InGaS2 (C2/m)

InGaS2 was modelled from GaS (R-3m) by replacing 50% of the Ga by In in an ordered pattern.

Structure relaxed by r2SCAN+D3(BJ) in the program VASP. Also run on that structure: the hybrid HSE06+D3(BJ) (VASP). Relaxed separately: rev-vdW-DF2 (VASP) and the machine-learned potential MACE-MPA-0+D3(BJ).

Computing times, on virtual CPUs of a shared Intel Xeon server
Method | k-points | One run
r2SCAN+D3(BJ) (VASP) | 7×4×7 | not given
r2SCAN+D3(BJ) (GPAW) | 7×4×7 | 18 min on 2 CPUs
rev-vdW-DF2 (VASP) | 7×4×7 | not given
r2SCAN (GPAW) | 7×4×7 | 7.7 min on 6 CPUs
HSE06+D3(BJ) (VASP) | 4×3×4 | not given
DD-RSH-CAM (VASP) | 4×3×4 | not given
MACE-MPA-0+D3(BJ) | n/a | under 1 s on 1 CPU
One run is the wall time to compute the 8-atom cell from scratch, at fixed geometry with those k-points, plus any analysis of its bands, orbitals and charges, which differs between methods. One run of DD-RSH-CAM (VASP) leaves out the run for its permittivity.

The formation energy's elemental references include the S8 molecule.

The crystal is monoclinic (C2/m). Its primitive cell in POSCAR format:
InGaS2
1.0
-3.7056 0 0
0 -6.4593 -0.0069
1.8528 1.0849 7.9849
S In Ga
4 2 2
Direct
0.3487 0.1079 0.6974
0.846 0.6247 0.692
0.654 0.8753 0.308
0.1513 0.3921 0.3026
0.0741 0.0219 0.1482
0.4259 0.4781 0.8518
0.59 0.5334 0.1799
0.91 0.9666 0.8201

Property | r2SCAN+D3(BJ) | HSE06+D3(BJ) | rev-vdW-DF2 | MACE-MPA-0+D3(BJ)
Band gap (eV) | 1.58 | 2.07 | 0.93 | n/a
Formation energy (eV/atom) | −0.765 | n/a | −0.651 | −0.655
Volume per atom (Å³) | 23.89 | n/a | 24.19 | 24.76
Bulk modulus (GPa) | 34 | n/a | 30 | 34
Harmonic-mean electron mass (m_e) | 0.206 | n/a | n/a | n/a
Harmonic-mean hole mass (m_e) | 0.41 | n/a | n/a | n/a
Shear modulus (GPa) | 18 | n/a | 18 | 24

In r2SCAN+D3(BJ) the gap is direct in this ordered cell; the valence edge is mainly S p; the conduction edge is mainly Ga s and S s.

At 0 K, rev-vdW-DF2 finds no imaginary vibration at the zone centre. Its r2SCAN+D3(BJ) energy of mixing from GaS and InS in the R-3m structure is +17 meV/atom.